Computed properties of Nb3Co8Al (C2/m)

Nb3Co8Al was derived from Ta3Co8Al (C2/m; itself made from TaCo3 by substitution) by replacing Ta by Nb.

The geometry is from PBE (VASP, 450 eV cutoff) under symmetry constraints. Single-point runs followed with r2SCAN (GPAW). Values from the machine-learned potential MACE-MPA-0 follow a separate relaxation.

Computing times, on virtual CPUs of a shared server
Method | k-points | One run
PBE (VASP) | 7×7×5 | not given
r2SCAN (GPAW) | 7×7×5 | 7.2 min on 8 CPUs
MACE-MPA-0 | n/a | under 1 s on 1 CPU
One run is the wall time to compute the 12-atom cell from scratch, at fixed geometry with those k-points, plus any analysis of its bands, orbitals and charges, which differs between methods.

The density of states is a broadened average over interpolated bands, and can be 20% or more from the value at the Fermi level itself. The properties listed below are for a state with no moment on Co.

Property | PBE | MACE-MPA-0 | r2SCAN
Formation energy (eV/atom) | −0.251 | −0.196 | n/a
Volume per atom (Å³) | 12.30 | 12.44 | n/a
Bulk modulus (GPa) | n/a | 220 | n/a
Density of states within 0.4 eV of E_F (states/eV per atom) | 0.74 | n/a | 0.62

It has no band gap in PBE, and the states at the Fermi level are mainly Co d.

At 0 K, MACE-MPA-0 finds no imaginary vibration in a supercell of 48 atoms.

Monoclinic, C2/m (No. 12), with a = 8.817 Å, b = 5.333 Å, c = 6.801 Å, β = 112.7°
Al 2b (0, 1/2, 0)
Co 4e (1/4, 1/4, 0), 8j (0.028, 0.266, 0.328), 4i (0.289, 0, 0.328)
Nb 2a (0, 0, 0), 4i (0.204, 0, 0.640)